Relaxed structures: Co2Al3

In Co2Al3, every Co atom was replaced by Ni, Cu or Pt. Each began in the structure of Co2Al3, and the atoms and the lattice relaxed within its symmetry.

Co2Al3 (I4/mmm), spin-polarized, relaxed in rev-vdW-DF2 (VASP):
{"group": "I4/mmm", "cell": {"a": 2.949, "c": 14.117}, "sites": [["Al", "2a", 0, 0, 0], ["Al", "4e", 0, 0, 0.1892], ["Co", "4e", 0, 0, 0.3985]]}

Pt2Al3 (I4/mmm), unstable to distortion according to a learned potential, relaxed in rev-vdW-DF2 (VASP):
{"group": "I4/mmm", "cell": {"a": 3.324, "c": 13.505}, "sites": [["Al", "2a", 0, 0, 0], ["Al", "4e", 0, 0, 0.1954], ["Pt", "4e", 0, 0, 0.3906]]}

Pt2Al3 (I4/mmm), held on the lattice of Co2Al3, relaxed in r2SCAN (our DFT code):
{"group": "I4/mmm", "cell": {"a": 2.931, "c": 14.17}, "sites": [["Al", "2a", 0, 0, 0], ["Al", "4e", 0, 0, 0.1986], ["Pt", "4e", 0, 0, 0.3942]]}

Pt2Al3 (I4/mmm), held on the lattice of Co2Al3, relaxed in PBEsol (our DFT code):
{"group": "I4/mmm", "cell": {"a": 2.933, "c": 14.067}, "sites": [["Al", "2a", 0, 0, 0], ["Al", "4e", 0, 0, 0.1986], ["Pt", "4e", 0, 0, 0.3943]]}

Pt2Al3 (I4/mmm), held on the lattice of Co2Al3, relaxed in rev-vdW-DF2 (VASP):
{"group": "I4/mmm", "cell": {"a": 2.949, "c": 14.116}, "sites": [["Al", "2a", 0, 0, 0], ["Al", "4e", 0, 0, 0.1987], ["Pt", "4e", 0, 0, 0.394]]}

Pt2Al3 (I4/mmm), held on the lattice of Co2Al3, relaxed in HSE06 (our DFT code):
{"group": "I4/mmm", "cell": {"a": 2.926, "c": 14.318}, "sites": [["Al", "2a", 0, 0, 0], ["Al", "4e", 0, 0, 0.198], ["Pt", "4e", 0, 0, 0.3939]]}
